Eu2Fe4P3As (Amm2)

The starting structure is that of Ba2Fe4P3As (Amm2), with Ba replaced by Eu.

Method
VASP relaxed the atoms and the lattice in PBE+U, with PBE PAW potentials (P, Fe_pv, As, Eu), a 520 eV cutoff, Gaussian smearing of 0.1 eV, U = 6 eV on Eu f and 5×6×6 k-points along the computed cell's own vectors. The spins are collinear and spin–orbit coupling is left out, so no moment has an orbital part. An atom's moment is the part within a sphere round it, so the atoms' moments needn't add up to the cell's. In a test, a search of spin orders like the one below ended with antiparallel spins for three in four known antiferromagnets, and with parallel ones for seven in eight ferromagnets.

Computing times, on virtual CPUs of a shared server
Method | k-points | Work | Runs | Total CPU time
PBE+U (VASP) | 5×6×6 | 1 cell of 10 atoms, relaxed | 7 | 20 h
A total includes any relaxation, mostly from another method's geometry, and further runs for band edges, spin states, other properties or references, whose cells and meshes can differ.

The PBE+U formation energy is against the pure elements, each relaxed by the same method, and has no fitted corrections. In a test on known compounds, such values lay typically 0.05 eV per atom from measured enthalpies, and over 0.18 in one case of ten. It doesn't show whether the crystal is stable against other compounds.

Structure
The crystal is orthorhombic (Amm2). Its 10-atom cell in POSCAR format:
Eu2Fe4P3As
1.0
5.4397 0 0
0 2.7188 5.5672
0 -2.7188 5.5672
P Fe As Eu
3 4 1 2
Direct
0 0.3468 0.3468
0 0.6524 0.6524
0.5 0.1548 0.1548
0.2465 0.0012 0.4951
0.7535 0.4951 0.0012
0.2465 0.4951 0.0012
0.7535 0.0012 0.4951
0.5 0.8606 0.8606
0.5 0.5039 0.5039
0 0.0029 0.0029

Spin moments in μB, in the same order of atoms:
PBE+U: −0.02 −0.02 −0.02 −0.06 −0.06 −0.06 −0.06 −0.02 6.71 6.71

Results
Property | Method and value
Net spin moment of the 10-atom cell | PBE+U gives 13.89 μB
Formation energy | PBE+U gives −0.787 eV/atom
Volume | PBE+U gives 16.47 Å³ per atom

In PBE+U the state given has parallel spins, and no gap or one of under 0.1 eV. Its spins started with sizes of 3 μB on Fe and 7 μB on Eu. The crystal was first relaxed from a start with the spin of Eu opposed to those of the 3d metals, and two other patterns of signs were then tried at that geometry. The first state is the one given. The nearest other had antiparallel spins that cancel, and lay 8 meV per atom of Eu above it. So small a difference leaves the true order open. The relaxation kept the symmetry of the atoms and their starting spins. Any distortions of under 0.02 Å were then averaged out.